Relaxed structures: CuO2

Hydrostatic pressure was applied to CuO2. The atoms and the lattice relaxed at each pressure.

CuO2 (Fd-3m), at 2 GPa, spin-polarized, relaxed in PBE (VASP):
{"group": "Fd-3m", "origin": 2, "cell": {"a": 8.196}, "sites": [["Cu", "16c", 0, 0, 0], ["O", "32e", 0.0145, 0.0145, 0.2355]]}

CuO2 (Fd-3m), at 4 GPa, spin-polarized, relaxed in PBE (VASP):
{"group": "Fd-3m", "origin": 2, "cell": {"a": 8.122}, "sites": [["Cu", "16c", 0, 0, 0], ["O", "32e", 0.0131, 0.0131, 0.2369]]}

CuO2 (Fd-3m), at 8 GPa, spin-polarized, relaxed in PBE (VASP):
{"group": "Fd-3m", "origin": 2, "cell": {"a": 7.992}, "sites": [["Cu", "16c", 0, 0, 0], ["O", "32e", 0.0104, 0.0104, 0.2396]]}
